Relaxed structures: In4PAs3

Films of In4PAs3 with (11-20) faces were cut to different thicknesses. Each has the bulk's composition, and bare surfaces. Indices refer to the conventional cell of the ordered crystal (R-3m). On the cubic axes of the simpler crystal in which P and As aren't told apart, (11-20) is of the type {110}. The in-plane lattice was held at the bulk's, and all atoms relaxed.

In4PAs3 (R-3m), relaxed in r2SCAN+D3(BJ):
{"group": "R-3m", "cell": {"a": 3.954, "c": 38.969}, "sites": [["As", "3a", 0, 0, 0], ["As", "6c", 0, 0, 0.249], ["In", "6c", 0, 0, 0.1273], ["In", "6c", 0, 0, 0.3758], ["P", "3b", 0, 0, 0.5]]}

The (11-20) surface of In4PAs3 (R-3m), 4.0 Å film, relaxed in r2SCAN:
16
Lattice="13.2674 0.0031 0 -1.1944 6.786 0 0 0 14.9784" pbc="T T F"
As 3.015 1.703 6.274
As -0.597 3.393 6.291
As 9.058 5.086 6.274
P 6.634 0.002 6.448
In 11.451 0.838 7.007
In 7.833 2.475 7.019
In 4.24 4.314 7.019
In 0.622 5.951 7.007
In 4.837 0.921 7.959
In 1.219 2.558 7.972
In 10.854 4.231 7.972
In 7.236 5.868 7.959
P 6.036 3.395 8.53
As 0 0 8.688
As 9.655 1.693 8.705
As 2.418 5.096 8.705

The (11-20) surface of In4PAs3 (R-3m), 4.0 Å film, relaxed in PBEsol:
16
Lattice="13.1913 0.0035 0 -1.1873 6.7459 0 0 0 14.9784" pbc="T T F"
As 2.975 1.713 6.279
As -0.594 3.373 6.294
As 9.029 5.036 6.279
P 6.596 0.002 6.444
In 11.394 0.824 6.937
In 0.61 5.925 6.937
In 7.794 2.455 6.989
In 4.21 4.294 6.989
In 4.804 0.921 7.989
In 1.204 2.553 8.042
In 10.8 4.197 8.042
In 7.2 5.828 7.989
P 6.002 3.375 8.534
As 0 0 8.684
As 9.623 1.663 8.699
As 2.381 5.086 8.699

The (11-20) surface of In4PAs3 (R-3m), 5.9 Å film, relaxed in r2SCAN:
24
Lattice="13.2674 0.0031 0 -1.1944 6.786 0 0 0 16.9568" pbc="T T F"
As 3.019 1.757 6.511
As -0.597 3.393 6.495
As 9.054 5.032 6.511
P 6.634 0.002 6.603
In 11.445 0.82 6.565
In 7.764 2.478 6.637
In 4.309 4.311 6.637
In 0.628 5.969 6.565
As 0 0 8.478
In 4.879 0.885 8.478
As 9.653 1.676 8.478
In 1.213 2.57 8.478
P 6.036 3.395 8.478
In 10.86 4.219 8.478
As 2.42 5.113 8.478
In 7.194 5.904 8.478
In 7.764 2.478 10.32
In 4.309 4.311 10.32
P 6.634 0.002 10.353
In 11.445 0.82 10.392
As 3.019 1.757 10.445
As 9.054 5.032 10.445
In 0.628 5.969 10.392
As -0.597 3.393 10.461

The (11-20) surface of In4PAs3 (R-3m), 5.9 Å film, relaxed in PBEsol:
24
Lattice="13.1913 0.0035 0 -1.1873 6.7459 0 0 0 16.9568" pbc="T T F"
As 2.961 1.772 6.518
As -0.594 3.373 6.464
As 9.043 4.977 6.518
P 6.596 0.002 6.635
In 11.372 0.815 6.554
In 7.707 2.468 6.63
In 4.297 4.281 6.63
In 0.632 5.934 6.554
As 0 0 8.478
In 4.831 0.895 8.478
As 9.598 1.666 8.478
In 1.173 2.57 8.478
P 6.002 3.375 8.478
In 10.831 4.179 8.478
As 2.406 5.084 8.478
In 7.173 5.855 8.478
P 6.596 0.002 10.322
In 7.707 2.468 10.326
In 4.297 4.281 10.326
In 11.372 0.815 10.403
As 2.961 1.772 10.439
As 9.043 4.977 10.439
In 0.632 5.934 10.403
As -0.594 3.373 10.493

The (11-20) surface of In4PAs3 (R-3m), 7.9 Å film, relaxed in r2SCAN:
32
Lattice="13.2674 0.0031 0 -1.1944 6.786 0 0 0 18.9352" pbc="T T F"
As -0.597 3.393 6.33
As 3.065 1.729 6.366
As 9.008 5.06 6.366
P 6.634 0.002 6.525
In 11.441 0.826 6.691
In 0.632 5.963 6.691
In 7.782 2.492 6.774
In 4.291 4.297 6.774
In 4.861 0.89 8.226
In 1.216 2.556 8.154
In 10.857 4.233 8.154
In 7.212 5.899 8.226
As 0 0 8.509
As 9.656 1.69 8.536
P 6.036 3.395 8.504
As 2.417 5.099 8.536
P 6.634 0.002 10.431
As 3.015 1.706 10.4
As -0.597 3.393 10.426
As 9.058 5.083 10.4
In 7.809 2.506 10.709
In 4.264 4.283 10.709
In 11.454 0.84 10.781
In 0.619 5.949 10.781
In 4.888 0.904 12.162
In 1.229 2.57 12.244
In 10.844 4.219 12.244
In 7.185 5.885 12.162
P 6.036 3.395 12.41
As 0 0 12.605
As 9.605 1.667 12.569
As 2.468 5.122 12.569

The (11-20) surface of In4PAs3 (R-3m), 7.9 Å film, relaxed in PBEsol:
32
Lattice="13.1913 0.0035 0 -1.1873 6.7459 0 0 0 18.9352" pbc="T T F"
As -0.594 3.373 6.349
As 3.052 1.725 6.398
As 8.952 5.025 6.398
P 6.596 0.002 6.543
In 11.378 0.817 6.676
In 0.626 5.932 6.676
In 7.735 2.475 6.772
In 4.269 4.275 6.772
In 1.206 2.545 8.19
In 10.798 4.205 8.19
In 4.846 0.884 8.267
In 7.158 5.866 8.267
As 0 0 8.537
P 6.002 3.375 8.535
As 9.61 1.67 8.555
As 2.394 5.079 8.555
P 6.596 0.002 10.4
As 2.987 1.706 10.38
As -0.594 3.373 10.398
As 9.017 5.043 10.38
In 11.392 0.832 10.745
In 7.752 2.493 10.668
In 4.252 4.257 10.668
In 0.612 5.918 10.745
In 4.862 0.902 12.163
In 7.142 5.848 12.163
In 1.219 2.559 12.26
In 10.785 4.19 12.26
P 6.002 3.375 12.392
As 9.545 1.652 12.537
As 2.458 5.098 12.537
As 0 0 12.586

The (11-20) surface of In4PAs3 (R-3m), 9.9 Å film, relaxed in r2SCAN:
40
Lattice="13.2674 0.0031 0 -1.1944 6.786 0 0 0 20.9136" pbc="T T F"
As -0.597 3.393 6.207
P 6.634 0.002 6.344
As 3.201 1.806 6.433
As 8.872 4.983 6.433
In 11.381 0.816 6.563
In 0.692 5.973 6.563
In 7.774 2.453 6.679
In 4.299 4.336 6.679
In 1.168 2.563 8.027
In 10.905 4.226 8.027
In 5.033 0.845 8.2
In 7.04 5.944 8.2
As 0 0 8.352
As 9.614 1.511 8.535
As 2.459 5.278 8.535
P 6.036 3.395 8.593
P 6.634 0.002 10.457
In 11.497 0.73 10.457
As 2.271 2.096 10.457
In 7.836 2.574 10.457
As -0.597 3.393 10.457
In 4.237 4.215 10.457
As 9.802 4.693 10.457
In 0.576 6.059 10.457
P 6.036 3.395 12.321
As 9.614 1.511 12.378
As 2.459 5.278 12.378
As 0 0 12.562
In 5.033 0.845 12.714
In 7.04 5.944 12.714
In 1.168 2.563 12.886
In 10.905 4.226 12.886
In 7.774 2.453 14.235
In 4.299 4.336 14.235
In 11.381 0.816 14.35
In 0.692 5.973 14.35
As 3.201 1.806 14.48
As 8.872 4.983 14.48
P 6.634 0.002 14.57
As -0.597 3.393 14.706

The (11-20) surface of In4PAs3 (R-3m), 9.9 Å film, relaxed in PBEsol:
40
Lattice="13.1913 0.0035 0 -1.1873 6.7459 0 0 0 20.9136" pbc="T T F"
As -0.594 3.373 6.186
P 6.596 0.002 6.37
As 3.199 1.773 6.476
As 8.805 4.977 6.476
In 11.309 0.812 6.582
In 0.695 5.937 6.582
In 7.719 2.436 6.694
In 4.285 4.313 6.694
In 1.149 2.562 8.026
In 10.855 4.187 8.026
In 5.012 0.834 8.257
In 6.992 5.916 8.257
As 0 0 8.383
As 9.564 1.532 8.572
P 6.002 3.375 8.62
As 2.44 5.218 8.572
P 6.596 0.002 10.457
In 11.439 0.724 10.457
As 2.238 2.086 10.457
In 7.785 2.578 10.457
As -0.594 3.373 10.457
In 4.219 4.171 10.457
As 9.765 4.664 10.457
In 0.565 6.025 10.457
As 9.564 1.532 12.342
P 6.002 3.375 12.294
As 2.44 5.218 12.342
As 0 0 12.531
In 5.012 0.834 12.656
In 6.992 5.916 12.656
In 1.149 2.562 12.887
In 10.855 4.187 12.887
In 7.719 2.436 14.22
In 4.285 4.313 14.22
In 11.309 0.812 14.332
In 0.695 5.937 14.332
As 3.199 1.773 14.438
As 8.805 4.977 14.438
P 6.596 0.002 14.544
As -0.594 3.373 14.727

The (11-20) surface of In4PAs3 (R-3m), 9.9 Å film, relaxed in r2SCAN+D3(BJ):
40
Lattice="13.1915 0.0035 0 -1.1873 6.7458 0 0 0 20.9136" pbc="T T F"
As -0.594 3.373 6.216
P 6.596 0.002 6.362
As 3.182 1.789 6.438
As 8.822 4.96 6.438
In 11.318 0.809 6.564
In 0.686 5.941 6.564
In 7.727 2.44 6.682
In 4.277 4.309 6.682
In 1.163 2.554 8.048
In 10.841 4.195 8.048
In 4.997 0.841 8.226
In 7.007 5.909 8.226
As 0 0 8.363
As 9.565 1.515 8.54
As 2.439 5.234 8.54
P 6.002 3.375 8.601
P 6.596 0.002 10.457
In 11.434 0.736 10.457
As 2.285 2.064 10.457
In 7.792 2.561 10.457
As -0.594 3.373 10.457
In 4.212 4.189 10.457
As 9.719 4.685 10.457
In 0.57 6.014 10.457
P 6.002 3.375 12.313
As 9.565 1.515 12.373
As 2.439 5.234 12.373
As 0 0 12.55
In 4.997 0.841 12.688
In 7.007 5.909 12.688
In 1.163 2.554 12.866
In 10.841 4.195 12.866
In 7.727 2.44 14.231
In 4.277 4.309 14.231
In 11.318 0.809 14.35
In 0.686 5.941 14.35
As 3.182 1.789 14.476
As 8.822 4.96 14.476
P 6.596 0.002 14.551
As -0.594 3.373 14.698
